Relaxed structures: BeCuP

In BeCuP, every P atom was replaced by As or Sb. Each began in the structure of BeCuP, and the atoms and the lattice relaxed within its symmetry.

BeCuP (R-3m), relaxed in PBEsol (VASP):
{"group": "R-3m", "cell": {"a": 3.75, "c": 18.181}, "sites": [["Be", "6c", 0, 0, 0.3788], ["Cu", "6c", 0, 0, 0.1244], ["P", "6c", 0, 0, 0.2573]]}

BeCuAs (R-3m), relaxed in PBEsol (VASP):
{"group": "R-3m", "cell": {"a": 3.902, "c": 18.896}, "sites": [["As", "6c", 0, 0, 0.259], ["Be", "6c", 0, 0, 0.3825], ["Cu", "6c", 0, 0, 0.1269]]}

BeCuSb (R-3m), unstable to distortion according to a learned potential, relaxed in PBEsol (VASP):
{"group": "R-3m", "cell": {"a": 3.909, "c": 21.933}, "sites": [["Be", "6c", 0, 0, 0.4498], ["Cu", "6c", 0, 0, 0.1409], ["Sb", "6c", 0, 0, 0.2708]]}

BeCuAs (R-3m), held on the lattice of BeCuP, relaxed in r2SCAN (VASP):
{"group": "R-3m", "cell": {"a": 3.759, "c": 18.405}, "sites": [["As", "6c", 0, 0, 0.2594], ["Be", "6c", 0, 0, 0.3816], ["Cu", "6c", 0, 0, 0.1275]]}

BeCuAs (R-3m), held on the lattice of BeCuP, relaxed in PBEsol (VASP):
{"group": "R-3m", "cell": {"a": 3.75, "c": 18.183}, "sites": [["As", "6c", 0, 0, 0.2602], ["Be", "6c", 0, 0, 0.3838], ["Cu", "6c", 0, 0, 0.1267]]}
